Trigonal Zr2SiO from first principles

Zr2SiO was derived from Zr2CO (R-3m; itself made from TiN by substitution) by replacing C by Si.

We optimised the atoms and lattice with plane-wave PBEsol in Quantum ESPRESSO, keeping the symmetry. We then ran r2SCAN (VASP) on the result. For comparison we relaxed it with the machine-learned potential MACE-MPA-0.

Computing times, on virtual CPUs of a shared server
Method | k-points | One run
PBEsol (Quantum ESPRESSO) | 13×13×13 | 1.8 min on 4 CPUs
r2SCAN (VASP) | 13×13×13 | not given
MACE-MPA-0 | n/a | under 1 s on 1 CPU
One run is the wall time to compute the 4-atom cell from scratch, at fixed geometry with those k-points, plus any analysis of its bands, orbitals and charges, which differs between methods.

A machine-learned potential finds that this structure, once disturbed, distorts and gains at least 117 meV per atom. The density of states is a broadened average over interpolated bands, and can be 20% or more from the value at the Fermi level itself. The orbitals' densities at the program's own Fermi level add up to more than the PBEsol density of states. Two such values in three are over 10% too low, and some by half. The Fermi velocity is from interpolated bands, which at times puts it 10 to 20% too low.

data_Zr2SiO
_symmetry_space_group_name_H-M 'R-3m'
_symmetry_Int_Tables_number 166
_cell_length_a 3.456
_cell_length_b 3.456
_cell_length_c 17.733
_cell_angle_alpha 90
_cell_angle_beta 90
_cell_angle_gamma 120
loop_
_atom_site_label
_atom_site_fract_x
_atom_site_fract_y
_atom_site_fract_z
Si1 0 0 0.5
O1 0 0 0
Zr1 0 0 0.2669

At 0 K, MACE-MPA-0 finds a vibration that is very soft or unstable.

Formation energy (eV/atom): PBEsol gives −1.497, MACE-MPA-0 gives −1.437
Volume per atom (Å³): PBEsol gives 15.29, MACE-MPA-0 gives 15.61
Bulk modulus (GPa): MACE-MPA-0 gives 149
Density of states at E_F (states/eV per atom): PBEsol gives 0.27, r2SCAN gives 0.24
Mean Fermi velocity (10⁵ m/s): PBEsol gives 3.4, r2SCAN gives 3.9

It has no band gap in PBEsol, and the states at the Fermi level are mainly Zr d.